BaNi2Ga2 (C2/m)

The starting structure is a calculated one from the Alexandria database (agm003388546).

Our DFT code relaxed the cell in r2SCAN, with our DFT code's soft PAW datasets, plane waves to 500 eV, Gaussian smearing of 0.1 eV. A copy was also relaxed with PBEsol (our DFT code).

Computing times, on virtual CPUs of a shared AMD EPYC server
Method | k-points | One run
r2SCAN (our DFT code) | 9×9×7 | 1.7 min on 1 CPU
PBEsol (our DFT code) | 9×9×7 | 56 s on 1 CPU
rSCAN (GPAW) | 9×9×7 | not given
HSE06 (our DFT code) | 7×7×6 | 76 s on 4 CPUs
PBEsol+DMFT (w2dynamics) | 8×8×6 | not given
One run is the wall time to compute the 5-atom cell from scratch, at fixed geometry with those k-points, plus any analysis of its bands, orbitals and charges, which differs between methods. DMFT's k-points and times are for primitive cells, which can have fewer atoms, and one run covers its bands and all the iterations of its loop.

The properties listed below are for a state with no moment on Ni. The plasma energy is the unscreened one, from the bands' slopes on the Fermi surface, which was sampled on a fine grid of its own, and not on the k-mesh. It is not the plasmon's energy, which is shifted by transitions between bands. Among metals that have been measured, Drude fits to optical data mostly come within 10% of such values for simple and noble metals. They are up to about 40% lower for transition metals and their compounds, and lower still for strongly correlated ones. The mean over directions is a root mean square. The product ρλ of resistivity and mean free path follows from the Fermi surface alone, which was sampled on a fine grid of its own, and not on the k-mesh. It assumes one mean free path λ for all electrons, and gives neither ρ nor λ by itself. The smaller it is, the less resistivity a thin film's or wire's surfaces add. As a guide to real films it is rough: among metals that have been measured, fits to resistivity against thickness match it for some, and are larger for most, at times tenfold. The mean over directions is a harmonic one.

Method | Formation energy (eV/atom) | Volume per atom (Å³) | Drude plasma energy (mean over directions), in eV | Resistivity times mean free path, ρλ (mean over directions), in 10⁻¹⁶ Ω m²
r2SCAN | −0.364 | 21.13 | 3.21 | 19.6
PBEsol | −0.349 | 19.78 | 3.92 | 13.9

It has no band gap in r2SCAN. It has none in HSE06 either. OFR2 in the program VASP has no result, as it failed a test of convergence. Dynamical mean-field theory (PBEsol+DMFT in w2dynamics; U = 8.5 eV and J = 0.93 eV on Ni d) describes the paramagnet at 600 K. Such results depend on U and J. The paramagnet is a Fermi liquid. It has a mass enhancement of 1.2 and no large unscreened d moment.

At 0 K, PBEsol finds it unstable against strain.

The crystal is monoclinic (C2/m). Its primitive cell in POSCAR format:
BaNi2Ga2
1.0
2.8503 -3.3676 0.0371
2.8503 3.3676 0.0371
-2.2988 0 5.4746
Ni Ga Ba
2 2 1
Direct
0.7938 0.2062 0.5
0.2062 0.7938 0.5
0.3553 0.3553 0.6296
0.6447 0.6447 0.3704
0 0 0